Relaxed structures: Pb2InNbO6

In Pb2InNbO6, every Nb atom was replaced by P, As or Ta. Each began in the structure of Pb2InNbO6, and the atoms and the lattice relaxed within its symmetry.

Pb2InNbO6 (P4/mmm), unstable to distortion according to a learned potential, relaxed in LDA (VASP):
{"group": "P4/mmm", "cell": {"a": 4.052, "c": 8.164}, "sites": [["In", "1d", 0.5, 0.5, 0.5], ["Nb", "1c", 0.5, 0.5, 0], ["O", "2e", 0, 0.5, 0.5], ["O", "2f", 0, 0.5, 0], ["O", "2h", 0.5, 0.5, 0.2359], ["Pb", "2g", 0, 0, 0.2772]]}

Pb2InTaO6 (P4/mmm), unstable to distortion according to a learned potential, relaxed in LDA (VASP):
{"group": "P4/mmm", "cell": {"a": 4.048, "c": 8.198}, "sites": [["In", "1d", 0.5, 0.5, 0.5], ["O", "2e", 0, 0.5, 0.5], ["O", "2f", 0, 0.5, 0], ["O", "2h", 0.5, 0.5, 0.2365], ["Pb", "2g", 0, 0, 0.2789], ["Ta", "1c", 0.5, 0.5, 0]]}

Pb2InAsO6 (P4/mmm), held on the lattice of Pb2InNbO6, relaxed in LDA (VASP):
{"group": "P4/mmm", "cell": {"a": 4.052, "c": 8.164}, "sites": [["As", "1c", 0.5, 0.5, 0], ["In", "1d", 0.5, 0.5, 0.5], ["O", "2e", 0, 0.5, 0.5], ["O", "2f", 0, 0.5, 0], ["O", "2h", 0.5, 0.5, 0.2167], ["Pb", "2g", 0, 0, 0.2525]]}
